Crystal record: LaCrNi2Tl6 (Pmmn)

The starting structure is that of LaNi3In6 (Pmmn), with the Ni on one of its sites replaced by Cr, and In replaced by Tl.

Method
VASP relaxed the atoms and the lattice in PBE, with PBE PAW potentials (Cr_pv, Ni_pv, La, Tl_d), a 520 eV cutoff, Gaussian smearing of 0.1 eV and 6×4×2 k-points along the computed cell's own vectors. The spins are collinear and spin–orbit coupling is left out, so no moment has an orbital part. An atom's moment is the part within a sphere round it, so the atoms' moments needn't add up to the cell's. In a test, such moments on V to Ni lay typically 0.2 to 0.4 μB from measured ordered moments. In a test, a search of spin orders like the one below ended with antiparallel spins for three in four known antiferromagnets, and with parallel ones for seven in eight ferromagnets.

Computing times, on virtual CPUs of a shared server
Method | k-points | Work | Runs | Total CPU time
PBE (VASP) | 6×4×2 | 1 cell of 20 atoms, relaxed | 5 | 12 h
A total includes any relaxation, mostly from another method's geometry, and further runs for band edges, spin states, other properties or references, whose cells and meshes can differ.

The PBE formation energy is against the pure elements, each relaxed by the same method, and has no fitted corrections. In a test on known compounds, such values lay typically 0.05 eV per atom from measured enthalpies, and over 0.18 in one case of ten.

Structure
The crystal is orthorhombic (Pmmn). Its 20-atom cell in extended XYZ format, in Å:
20
Lattice="4.5635 0 0 0 7.8751 0 0 0 12.9244" pbc="T T T"
Cr 2.282 0 7.013
Cr 0 3.938 5.911
Ni 0 2.594 0.786
Ni 0 5.282 0.786
Ni 2.282 1.344 12.139
Ni 2.282 6.531 12.139
La 2.282 3.938 8.797
La 0 0 4.128
Tl 0 5.561 10.872
Tl 0 6.221 7.631
Tl 0 3.938 3.116
Tl 2.282 1.623 2.053
Tl 0 0 0.179
Tl 0 2.314 10.872
Tl 2.282 3.938 12.745
Tl 2.282 6.252 2.053
Tl 2.282 2.283 5.294
Tl 0 1.654 7.631
Tl 2.282 5.592 5.294
Tl 2.282 0 9.808

Spin moments in μB, in the same order of atoms:
PBE: 3.54 3.54 0.02 0.02 0.02 0.02 −0.04 −0.04 0.01 −0.01 −0.02 0.01 0.00 0.01 0.00 0.01 −0.01 −0.01 −0.01 −0.02

Results
Property | Method and value
Net spin moment of the 20-atom cell | PBE gives 7.58 μB
Formation energy | PBE gives 0.091 eV/atom
Volume | PBE gives 23.22 Å³ per atom

In PBE the state given has parallel spins, and no gap or one of under 0.1 eV. Its spins started with sizes of 3 μB on Cr and 1.5 μB on Ni. The crystal was first relaxed from a start with parallel spins, and one other pattern of signs was then tried at that geometry. The first state is the one given. The other had antiparallel spins that cancel, and lay 75 meV per atom of Cr above it. An order that wasn't tried may lie lower. The relaxation kept the symmetry of the atoms and their starting spins. Any distortions of under 0.02 Å were then averaged out.

As the formation energy is positive, the crystal is unstable against its elements in this method.